Relaxed structures: Al

In pure Al, every Al atom was replaced by Rh or Au. Each began in the structure of Al, and the atoms and the lattice relaxed within its symmetry.

Au (Fm-3m), relaxed in PBEsol+D3(BJ) (GPAW):
{"group": "Fm-3m", "cell": {"a": 4.059}, "sites": [["Au", "4a", 0, 0, 0]]}
